Relaxed structures: InAl2P2As

Biaxial strain was applied to InAl2P2As in the (110) plane. Positive strain is tensile. Indices refer to the conventional cell of the ordered crystal (I-4m2). The atoms and the rest of the lattice relaxed, so that the only stress is the imposed one.

InAl2P2As (I-4m2), relaxed in SG4 (VASP):
{"group": "I-4m2", "cell": {"a": 3.999, "c": 16.983}, "sites": [["Al", "4e", 0, 0, 0.3333], ["As", "2d", 0, 0.5, 0.75], ["In", "2a", 0, 0, 0], ["P", "4f", 0, 0.5, 0.0908]]}

InAl2P2As (I-4m2), relaxed in WC (GPAW):
{"group": "I-4m2", "cell": {"a": 4.009, "c": 17.017}, "sites": [["Al", "4e", 0, 0, 0.3334], ["As", "2d", 0, 0.5, 0.75], ["In", "2a", 0, 0, 0], ["P", "4f", 0, 0.5, 0.0904]]}

InAl2P2As (I-4m2), relaxed in HSE03 (VASP):
{"group": "I-4m2", "cell": {"a": 4.015, "c": 17.073}, "sites": [["Al", "4e", 0, 0, 0.333], ["As", "2d", 0, 0.5, 0.75], ["In", "2a", 0, 0, 0], ["P", "4f", 0, 0.5, 0.0909]]}

InAl2P2As (I-4m2), -1.5% biaxial strain in the (110) plane, relaxed in r2SCAN (VASP):
{"group": "F222", "cell": {"a": 5.589, "b": 5.758, "c": 16.81}, "sites": [["Al", "8g", 0, 0, 0.333], ["As", "4c", 0.25, 0.25, 0.25], ["In", "4a", 0, 0, 0], ["P", "8h", 0.25, 0.25, 0.5912]]}

InAl2P2As (I-4m2), -1.5% biaxial strain in the (110) plane, relaxed in PBEsol (Quantum ESPRESSO):
{"group": "F222", "cell": {"a": 5.582, "b": 5.754, "c": 16.761}, "sites": [["Al", "8g", 0, 0, "1/3"], ["As", "4c", 0.25, 0.25, 0.25], ["In", "4a", 0, 0, 0], ["P", "8h", 0.25, 0.25, 0.5907]]}

InAl2P2As (I-4m2), -1.5% biaxial strain in the (110) plane, relaxed in SG4 (VASP):
{"group": "F222", "cell": {"a": 5.571, "b": 5.747, "c": 16.729}, "sites": [["Al", "8g", 0, 0, 0.3333], ["As", "4c", 0.25, 0.25, 0.25], ["In", "4a", 0, 0, 0], ["P", "8h", 0.25, 0.25, 0.5909]]}

InAl2P2As (I-4m2), -1.5% biaxial strain in the (110) plane, relaxed in r2SCAN+D4 (VASP):
{"group": "F222", "cell": {"a": 5.572, "b": 5.742, "c": 16.756}, "sites": [["Al", "8g", 0, 0, 0.333], ["As", "4c", 0.25, 0.25, 0.25], ["In", "4a", 0, 0, 0], ["P", "8h", 0.25, 0.25, 0.5912]]}

InAl2P2As (I-4m2), -1.5% biaxial strain in the (110) plane, relaxed in HSE06 (VASP):
{"group": "F222", "cell": {"a": 5.587, "b": 5.756, "c": 16.806}, "sites": [["Al", "8g", 0, 0, 0.333], ["As", "4c", 0.25, 0.25, 0.25], ["In", "4a", 0, 0, 0], ["P", "8h", 0.25, 0.25, 0.5909]]}

InAl2P2As (I-4m2), -3% biaxial strain in the (110) plane, relaxed in r2SCAN (VASP):
{"group": "F222", "cell": {"a": 5.504, "b": 5.84, "c": 16.554}, "sites": [["Al", "8g", 0, 0, 0.333], ["As", "4c", 0.25, 0.25, 0.25], ["In", "4a", 0, 0, 0], ["P", "8h", 0.25, 0.25, 0.5913]]}

InAl2P2As (I-4m2), -3% biaxial strain in the (110) plane, relaxed in PBEsol (Quantum ESPRESSO):
{"group": "F222", "cell": {"a": 5.497, "b": 5.839, "c": 16.506}, "sites": [["Al", "8g", 0, 0, 0.3333], ["As", "4c", 0.25, 0.25, 0.25], ["In", "4a", 0, 0, 0], ["P", "8h", 0.25, 0.25, 0.5909]]}

InAl2P2As (I-4m2), -3% biaxial strain in the (110) plane, relaxed in SG4 (VASP):
{"group": "F222", "cell": {"a": 5.486, "b": 5.834, "c": 16.474}, "sites": [["Al", "8g", 0, 0, 0.3333], ["As", "4c", 0.25, 0.25, 0.25], ["In", "4a", 0, 0, 0], ["P", "8h", 0.25, 0.25, 0.5911]]}

InAl2P2As (I-4m2), -3% biaxial strain in the (110) plane, relaxed in r2SCAN+D4 (VASP):
{"group": "F222", "cell": {"a": 5.487, "b": 5.825, "c": 16.501}, "sites": [["Al", "8g", 0, 0, 0.333], ["As", "4c", 0.25, 0.25, 0.25], ["In", "4a", 0, 0, 0], ["P", "8h", 0.25, 0.25, 0.5914]]}

InAl2P2As (I-4m2), -3% biaxial strain in the (110) plane, relaxed in HSE06 (VASP):
{"group": "F222", "cell": {"a": 5.502, "b": 5.837, "c": 16.55}, "sites": [["Al", "8g", 0, 0, 0.333], ["As", "4c", 0.25, 0.25, 0.25], ["In", "4a", 0, 0, 0], ["P", "8h", 0.25, 0.25, 0.5911]]}

InAl2P2As (I-4m2), -4.5% biaxial strain in the (110) plane, relaxed in r2SCAN (VASP):
{"group": "F222", "cell": {"a": 5.419, "b": 5.92, "c": 16.298}, "sites": [["Al", "8g", 0, 0, 0.3329], ["As", "4c", 0.25, 0.25, 0.25], ["In", "4a", 0, 0, 0], ["P", "8h", 0.25, 0.25, 0.5915]]}

InAl2P2As (I-4m2), -4.5% biaxial strain in the (110) plane, relaxed in PBEsol (Quantum ESPRESSO):
{"group": "F222", "cell": {"a": 5.412, "b": 5.922, "c": 16.251}, "sites": [["Al", "8g", 0, 0, 0.3333], ["As", "4c", 0.25, 0.25, 0.25], ["In", "4a", 0, 0, 0], ["P", "8h", 0.25, 0.25, 0.5911]]}

InAl2P2As (I-4m2), -4.5% biaxial strain in the (110) plane, relaxed in SG4 (VASP):
{"group": "F222", "cell": {"a": 5.402, "b": 5.919, "c": 16.219}, "sites": [["Al", "8g", 0, 0, 0.3332], ["As", "4c", 0.25, 0.25, 0.25], ["In", "4a", 0, 0, 0], ["P", "8h", 0.25, 0.25, 0.5913]]}

InAl2P2As (I-4m2), -4.5% biaxial strain in the (110) plane, relaxed in WC (GPAW):
{"group": "F222", "cell": {"a": 5.414, "b": 5.927, "c": 16.251}, "sites": [["Al", "8g", 0, 0, 0.3333], ["As", "4c", 0.25, 0.25, 0.25], ["In", "4a", 0, 0, 0], ["P", "8h", 0.25, 0.25, 0.591]]}

InAl2P2As (I-4m2), -4.5% biaxial strain in the (110) plane, relaxed in r2SCAN+D4 (VASP):
{"group": "F222", "cell": {"a": 5.402, "b": 5.905, "c": 16.246}, "sites": [["Al", "8g", 0, 0, 0.3329], ["As", "4c", 0.25, 0.25, 0.25], ["In", "4a", 0, 0, 0], ["P", "8h", 0.25, 0.25, 0.5915]]}

InAl2P2As (I-4m2), -4.5% biaxial strain in the (110) plane, relaxed in HSE03 (VASP):
{"group": "F222", "cell": {"a": 5.422, "b": 5.922, "c": 16.305}, "sites": [["Al", "8g", 0, 0, 0.333], ["As", "4c", 0.25, 0.25, 0.25], ["In", "4a", 0, 0, 0], ["P", "8h", 0.25, 0.25, 0.5913]]}

InAl2P2As (I-4m2), -4.5% biaxial strain in the (110) plane, relaxed in HSE06 (VASP):
{"group": "F222", "cell": {"a": 5.417, "b": 5.917, "c": 16.294}, "sites": [["Al", "8g", 0, 0, 0.333], ["As", "4c", 0.25, 0.25, 0.25], ["In", "4a", 0, 0, 0], ["P", "8h", 0.25, 0.25, 0.5913]]}

InAl2P2As (I-4m2), -4.5% biaxial strain in the (110) plane, other dimensions held, relaxed in r2SCAN (VASP):
{"group": "F222", "cell": {"a": 5.419, "b": 5.674, "c": 16.298}, "sites": [["Al", "8g", 0, 0, 0.3329], ["As", "4c", 0.25, 0.25, 0.25], ["In", "4a", 0, 0, 0], ["P", "8h", 0.25, 0.25, 0.5915]]}

InAl2P2As (I-4m2), -4.5% biaxial strain in the (110) plane, other dimensions held, relaxed in PBEsol (Quantum ESPRESSO):
{"group": "F222", "cell": {"a": 5.412, "b": 5.667, "c": 16.251}, "sites": [["Al", "8g", 0, 0, 0.3333], ["As", "4c", 0.25, 0.25, 0.25], ["In", "4a", 0, 0, 0], ["P", "8h", 0.25, 0.25, 0.5911]]}

InAl2P2As (I-4m2), -4.5% biaxial strain in the (110) plane, other dimensions held, relaxed in SG4 (VASP):
{"group": "F222", "cell": {"a": 5.402, "b": 5.656, "c": 16.219}, "sites": [["Al", "8g", 0, 0, 0.3332], ["As", "4c", 0.25, 0.25, 0.25], ["In", "4a", 0, 0, 0], ["P", "8h", 0.25, 0.25, 0.5913]]}

InAl2P2As (I-4m2), -4.5% biaxial strain in the (110) plane, other dimensions held, relaxed in r2SCAN+D4 (VASP):
{"group": "F222", "cell": {"a": 5.402, "b": 5.656, "c": 16.246}, "sites": [["Al", "8g", 0, 0, 0.3329], ["As", "4c", 0.25, 0.25, 0.25], ["In", "4a", 0, 0, 0], ["P", "8h", 0.25, 0.25, 0.5916]]}

InAl2P2As (I-4m2), -4.5% biaxial strain in the (110) plane, other dimensions held, relaxed in HSE06 (VASP):
{"group": "F222", "cell": {"a": 5.417, "b": 5.672, "c": 16.294}, "sites": [["Al", "8g", 0, 0, 0.333], ["As", "4c", 0.25, 0.25, 0.25], ["In", "4a", 0, 0, 0], ["P", "8h", 0.25, 0.25, 0.5913]]}
